Relaxed structures: La2CoSiGe

A uniaxial stress strained La2CoSiGe along [100]. Positive strain is tensile. Indices refer to the conventional cell of the ordered crystal (Cm). The atoms and the rest of the lattice relaxed, so that the only stress is the imposed one.

La2CoSiGe (Cm), -0.8% uniaxial strain along [100], relaxed in r2SCAN (VASP):
{"group": "Cm", "cell": {"a": 11.074, "b": 4.198, "c": 10.969, "beta": 117.19}, "sites": [["Co", "2a", 0.0401, 0.5, 0.8079], ["Co", "2a", 0.455, 0, 0.2026], ["Ge", "2a", 0.1043, 0.5, 0.6197], ["Ge", "2a", 0.4614, 0.5, 0.0875], ["La", "2a", 0.1045, 0, 0.3938], ["La", "2a", 0.2101, 0.5, 0.1418], ["La", "2a", 0.2945, 0, 0.8561], ["La", "2a", 0.393, 0.5, 0.6029], ["Si", "2a", 0.0408, 0, 0.9074], ["Si", "2a", 0.3964, 0, 0.3805]]}

La2CoSiGe (Cm), -0.8% uniaxial strain along [100], relaxed in PBEsol (VASP):
{"group": "Cm", "cell": {"a": 10.954, "b": 4.134, "c": 10.862, "beta": 117.75}, "sites": [["Co", "2a", 0.04, 0.5, 0.8074], ["Co", "2a", 0.4562, 0, 0.2022], ["Ge", "2a", 0.1048, 0.5, 0.6207], ["Ge", "2a", 0.4639, 0.5, 0.0887], ["La", "2a", 0.1088, 0, 0.3972], ["La", "2a", 0.2125, 0.5, 0.1417], ["La", "2a", 0.2917, 0, 0.8567], ["La", "2a", 0.3883, 0.5, 0.5993], ["Si", "2a", 0.0382, 0, 0.9062], ["Si", "2a", 0.3956, 0, 0.3799]]}

La2CoSiGe (Cm), -1.6% uniaxial strain along [100], relaxed in r2SCAN (VASP):
{"group": "Cm", "cell": {"a": 10.985, "b": 4.216, "c": 10.96, "beta": 116.99}, "sites": [["Co", "2a", 0.0399, 0.5, 0.8084], ["Co", "2a", 0.4551, 0, 0.2022], ["Ge", "2a", 0.1042, 0.5, 0.6195], ["Ge", "2a", 0.4609, 0.5, 0.0872], ["La", "2a", 0.1045, 0, 0.3936], ["La", "2a", 0.2094, 0.5, 0.1423], ["La", "2a", 0.2953, 0, 0.8557], ["La", "2a", 0.3929, 0.5, 0.6029], ["Si", "2a", 0.0413, 0, 0.9075], ["Si", "2a", 0.3966, 0, 0.3807]]}

La2CoSiGe (Cm), -1.6% uniaxial strain along [100], relaxed in PBEsol (VASP):
{"group": "Cm", "cell": {"a": 10.866, "b": 4.151, "c": 10.853, "beta": 117.57}, "sites": [["Co", "2a", 0.0399, 0.5, 0.8078], ["Co", "2a", 0.4564, 0, 0.2019], ["Ge", "2a", 0.1047, 0.5, 0.6206], ["Ge", "2a", 0.4633, 0.5, 0.0885], ["La", "2a", 0.1089, 0, 0.3972], ["La", "2a", 0.2118, 0.5, 0.1422], ["La", "2a", 0.2925, 0, 0.8561], ["La", "2a", 0.3881, 0.5, 0.5993], ["Si", "2a", 0.0389, 0, 0.9064], ["Si", "2a", 0.3956, 0, 0.38]]}

La2CoSiGe (Cm), -2.4% uniaxial strain along [100], relaxed in r2SCAN (VASP):
{"group": "Cm", "cell": {"a": 10.896, "b": 4.232, "c": 10.952, "beta": 116.74}, "sites": [["Co", "2a", 0.0398, 0.5, 0.8089], ["Co", "2a", 0.4553, 0, 0.2018], ["Ge", "2a", 0.104, 0.5, 0.6192], ["Ge", "2a", 0.4601, 0.5, 0.0869], ["La", "2a", 0.1046, 0, 0.3933], ["La", "2a", "5/24", 0.5, 0.1428], ["La", "2a", 0.2962, 0, 0.8551], ["La", "2a", 0.3929, 0.5, 0.6032], ["Si", "2a", 0.0419, 0, 0.9078], ["Si", "2a", 0.3968, 0, 0.381]]}

La2CoSiGe (Cm), -2.4% uniaxial strain along [100], relaxed in PBEsol (VASP):
{"group": "Cm", "cell": {"a": 10.777, "b": 4.171, "c": 10.843, "beta": 117.39}, "sites": [["Co", "2a", 0.0398, 0.5, 0.8084], ["Co", "2a", 0.4564, 0, 0.2014], ["Ge", "2a", 0.1046, 0.5, 0.6206], ["Ge", "2a", 0.4624, 0.5, 0.0881], ["La", "2a", 0.1088, 0, 0.3971], ["La", "2a", 0.2107, 0.5, 0.1428], ["La", "2a", 0.2936, 0, 0.8556], ["La", "2a", 0.3881, 0.5, 0.5992], ["Si", "2a", 0.0398, 0, 0.9068], ["Si", "2a", 0.3958, 0, 0.3801]]}

La2CoSiGe (Cm), -2.4% uniaxial strain along [100], other dimensions held, relaxed in r2SCAN (VASP):
{"group": "Cm", "cell": {"a": 10.896, "b": 4.182, "c": 10.92, "beta": 116.83}, "sites": [["Co", "2a", 0.0397, 0.5, 0.8077], ["Co", "2a", 0.4555, 0, 0.2025], ["Ge", "2a", 0.1038, 0.5, 0.6192], ["Ge", "2a", 0.461, 0.5, 0.0872], ["La", "2a", 0.1061, 0, 0.3941], ["La", "2a", 0.2098, 0.5, 0.1429], ["La", "2a", 0.2947, 0, 0.8551], ["La", "2a", 0.3912, 0.5, 0.6024], ["Si", "2a", 0.0414, 0, 0.9077], ["Si", "2a", 0.3969, 0, 0.3813]]}

La2CoSiGe (Cm), -2.4% uniaxial strain along [100], other dimensions held, relaxed in PBEsol (VASP):
{"group": "Cm", "cell": {"a": 10.777, "b": 4.117, "c": 10.813, "beta": 117.35}, "sites": [["Co", "2a", 0.0398, 0.5, 0.8073], ["Co", "2a", 0.4563, 0, 0.2021], ["Ge", "2a", 0.1045, 0.5, 0.6202], ["Ge", "2a", 0.4633, 0.5, 0.0883], ["La", "2a", 0.1102, 0, 0.3976], ["La", "2a", 0.2121, 0.5, 0.1429], ["La", "2a", 0.2922, 0, 0.8555], ["La", "2a", 0.3866, 0.5, 0.5987], ["Si", "2a", 0.0391, 0, 0.9066], ["Si", "2a", 0.3958, 0, 0.3806]]}
